Relaxed structures: Ga3In4As4Sb3

Hydrostatic pressure was applied to Ga3In4As4Sb3. The atoms and the lattice relaxed at each pressure.

Ga3In4As4Sb3 (R3m), at 2 GPa, relaxed in r2SCAN (VASP):
{"group": "R3m", "cell": {"a": 4.282, "c": 73.373}, "sites": [["As", "3a", 0, 0, 0.0347], ["As", "3a", 0, 0, 0.1775], ["As", "3a", 0, 0, 0.6061], ["As", "3a", 0, 0, 0.7488], ["Ga", "3a", 0, 0, 0.0015], ["Ga", "3a", 0, 0, 0.1443], ["Ga", "3a", 0, 0, 0.5729], ["In", "3a", 0, 0, 0.2847], ["In", "3a", 0, 0, 0.4275], ["In", "3a", 0, 0, 0.7132], ["In", "3a", 0, 0, 0.8561], ["Sb", "3a", 0, 0, 0.3229], ["Sb", "3a", 0, 0, 0.4657], ["Sb", "3a", 0, 0, 0.8943]]}

Ga3In4As4Sb3 (R3m), at 2 GPa, relaxed in PBEsol (VASP):
{"group": "R3m", "cell": {"a": 4.267, "c": 73.055}, "sites": [["As", "3a", 0, 0, 0.0347], ["As", "3a", 0, 0, 0.1775], ["As", "3a", 0, 0, 0.6061], ["As", "3a", 0, 0, 0.7489], ["Ga", "3a", 0, 0, 0.0015], ["Ga", "3a", 0, 0, 0.1442], ["Ga", "3a", 0, 0, 0.5729], ["In", "3a", 0, 0, 0.2847], ["In", "3a", 0, 0, 0.4275], ["In", "3a", 0, 0, 0.7132], ["In", "3a", 0, 0, 0.8561], ["Sb", "3a", 0, 0, 0.3229], ["Sb", "3a", 0, 0, 0.4656], ["Sb", "3a", 0, 0, 0.8942]]}

Ga3In4As4Sb3 (R3m), at 4 GPa, relaxed in r2SCAN (VASP):
{"group": "R3m", "cell": {"a": 4.24, "c": 72.658}, "sites": [["As", "3a", 0, 0, 0.2511], ["As", "3a", 0, 0, 0.3939], ["As", "3a", 0, 0, 0.8225], ["As", "3a", 0, 0, 0.9653], ["Ga", "3a", 0, 0, 0.4271], ["Ga", "3a", 0, 0, 0.8557], ["Ga", "3a", 0, 0, 0.9985], ["In", "3a", 0, 0, 0.1439], ["In", "3a", 0, 0, 0.2868], ["In", "3a", 0, 0, 0.5725], ["In", "3a", 0, 0, 0.7153], ["Sb", "3a", 0, 0, 0.1057], ["Sb", "3a", 0, 0, 0.5343], ["Sb", "3a", 0, 0, 0.6771]]}

Ga3In4As4Sb3 (R3m), at 4 GPa, relaxed in PBEsol (VASP):
{"group": "R3m", "cell": {"a": 4.224, "c": 72.342}, "sites": [["As", "3a", 0, 0, 0.0347], ["As", "3a", 0, 0, 0.1775], ["As", "3a", 0, 0, 0.6061], ["As", "3a", 0, 0, 0.7489], ["Ga", "3a", 0, 0, 0.0014], ["Ga", "3a", 0, 0, 0.1443], ["Ga", "3a", 0, 0, 0.5728], ["In", "3a", 0, 0, 0.2847], ["In", "3a", 0, 0, 0.4275], ["In", "3a", 0, 0, 0.7132], ["In", "3a", 0, 0, 0.8561], ["Sb", "3a", 0, 0, 0.3228], ["Sb", "3a", 0, 0, 0.4657], ["Sb", "3a", 0, 0, 0.8942]]}

Ga3In4As4Sb3 (R3m), at 6 GPa, relaxed in r2SCAN (VASP):
{"group": "R3m", "cell": {"a": 4.204, "c": 72.052}, "sites": [["As", "3a", 0, 0, 0.0347], ["As", "3a", 0, 0, 0.1775], ["As", "3a", 0, 0, 0.6061], ["As", "3a", 0, 0, 0.7489], ["Ga", "3a", 0, 0, 0.0015], ["Ga", "3a", 0, 0, 0.1443], ["Ga", "3a", 0, 0, 0.5729], ["In", "3a", 0, 0, 0.2847], ["In", "3a", 0, 0, 0.4275], ["In", "3a", 0, 0, 0.7132], ["In", "3a", 0, 0, 0.8561], ["Sb", "3a", 0, 0, 0.3228], ["Sb", "3a", 0, 0, 0.4657], ["Sb", "3a", 0, 0, 0.8942]]}

Ga3In4As4Sb3 (R3m), at 6 GPa, relaxed in PBEsol (VASP):
{"group": "R3m", "cell": {"a": 4.187, "c": 71.718}, "sites": [["As", "3a", 0, 0, 0.2511], ["As", "3a", 0, 0, 0.3939], ["As", "3a", 0, 0, 0.8225], ["As", "3a", 0, 0, 0.9653], ["Ga", "3a", 0, 0, 0.4272], ["Ga", "3a", 0, 0, 0.8558], ["Ga", "3a", 0, 0, 0.9986], ["In", "3a", 0, 0, 0.1439], ["In", "3a", 0, 0, 0.2868], ["In", "3a", 0, 0, 0.5725], ["In", "3a", 0, 0, 0.7153], ["Sb", "3a", 0, 0, 0.1058], ["Sb", "3a", 0, 0, 0.5344], ["Sb", "3a", 0, 0, 0.6772]]}

Ga3In4As4Sb3 (R3m), at 8 GPa, relaxed in r2SCAN (VASP):
{"group": "R3m", "cell": {"a": 4.171, "c": 71.515}, "sites": [["As", "3a", 0, 0, 0.2511], ["As", "3a", 0, 0, 0.3939], ["As", "3a", 0, 0, 0.8225], ["As", "3a", 0, 0, 0.9653], ["Ga", "3a", 0, 0, 0.4271], ["Ga", "3a", 0, 0, 0.8557], ["Ga", "3a", 0, 0, 0.9985], ["In", "3a", 0, 0, 0.1439], ["In", "3a", 0, 0, 0.2868], ["In", "3a", 0, 0, 0.5725], ["In", "3a", 0, 0, 0.7153], ["Sb", "3a", 0, 0, 0.1058], ["Sb", "3a", 0, 0, 0.5343], ["Sb", "3a", 0, 0, 0.6772]]}

Ga3In4As4Sb3 (R3m), at 8 GPa, relaxed in PBEsol (VASP):
{"group": "R3m", "cell": {"a": 4.154, "c": 71.164}, "sites": [["As", "3a", 0, 0, 0.0347], ["As", "3a", 0, 0, 0.1775], ["As", "3a", 0, 0, 0.6061], ["As", "3a", 0, 0, 0.7489], ["Ga", "3a", 0, 0, 0.0014], ["Ga", "3a", 0, 0, 0.1442], ["Ga", "3a", 0, 0, 0.5728], ["In", "3a", 0, 0, 0.2847], ["In", "3a", 0, 0, 0.4276], ["In", "3a", 0, 0, 0.7132], ["In", "3a", 0, 0, 0.8562], ["Sb", "3a", 0, 0, 0.3228], ["Sb", "3a", 0, 0, 0.4656], ["Sb", "3a", 0, 0, 0.8942]]}
